Relaxed structures: ScAg

In ScAg, every Sc atom was replaced by Li, Mg or La. Each began in the structure of ScAg, and the atoms and the lattice relaxed within its symmetry.

MgAg (Pm-3m), relaxed in optB86b-vdW (VASP):
{"group": "Pm-3m", "cell": {"a": 3.299}, "sites": [["Ag", "1a", 0, 0, 0], ["Mg", "1b", 0.5, 0.5, 0.5]]}
